Crystal record: Nb2TaP (P-6m2)

This crystal was derived from Nb2AsP (P-6m2; itself made from TaP by substitution) by replacing As by Ta.

PBEsol: plane-wave DFT, gave the structure
PET-OMat-S: machine-learned potential, relaxed for itself

Computing times, on virtual CPUs of a shared Intel Xeon (Granite Rapids) server
Method | k-points | One run
PBEsol | 13×13×6 | 44 s on 1 CPU
r2SCAN | 13×13×6 | 85 s on 1 CPU
PET-OMat-S | n/a | under 1 s on 1 CPU
One run is the wall time to compute the 4-atom cell from scratch, at fixed geometry with those k-points, plus any analysis of its bands, orbitals and charges, which differs between methods.

The cell's proportions changed by 34% as it relaxed. A machine-learned potential finds that this structure, once disturbed, distorts and gains at least 127 meV per atom. The formation energy's elemental references include orthorhombic P. The plasma energy is the unscreened one, from the bands' slopes on the Fermi surface, which was sampled on a fine grid of its own, and not on the k-mesh. It is not the plasmon's energy, which is shifted by transitions between bands. Among metals that have been measured, Drude fits to optical data mostly come within 10% of such values for simple and noble metals. They are up to about 40% lower for transition metals and their compounds, and lower still for strongly correlated ones. The mean over directions is a root mean square, and can be far from the value in any one direction: here the values in the basal plane and along c differ by a factor of up to 1.6. Spin-orbit coupling can matter with Ta: in tests on metals with 5d elements, it lowered the plasma energy by 5% typically and 17% at most. The product ρλ of resistivity and mean free path follows from the Fermi surface alone, which was sampled on a fine grid of its own, and not on the k-mesh. It assumes one mean free path λ for all electrons, and gives neither ρ nor λ by itself. The smaller it is, the less resistivity a thin film's or wire's surfaces add. As a guide to real films it is rough: among metals that have been measured, fits to resistivity against thickness match it for some, and are larger for most, at times tenfold. The mean over directions is a harmonic one, and can be far from the value in any one direction: here the values in the basal plane and along c differ by a factor of up to 2.6. Spin-orbit coupling can matter with Ta: in tests on W and Pt, it raised ρλ by 10 to 25%.

The crystal is hexagonal (P-6m2). Its primitive cell in POSCAR format:
Nb2TaP
1.0
3.0552 0 0
-1.5276 2.6459 0
0 0 8.3763
P Ta Nb
1 1 2
Direct
0 0 0.5
0 0 0
0.6667 0.3333 0.7108
0.6667 0.3333 0.2892

At 0 K, PBEsol finds it unstable, with imaginary vibration at the zone centre (down to 73i cm⁻¹).

Method | Formation energy (eV/atom) | Volume per atom (Å³) | Drude plasma energy (mean over directions), in eV | Resistivity times mean free path, ρλ (mean over directions), in 10⁻¹⁶ Ω m²
PBEsol | −0.236 | 16.93 | 4.63 | 8.2
PET-OMat-S | −0.197 | 17.68 | n/a | n/a

It has no band gap in PBEsol, and the states at the Fermi level are mainly Nb d and Ta d.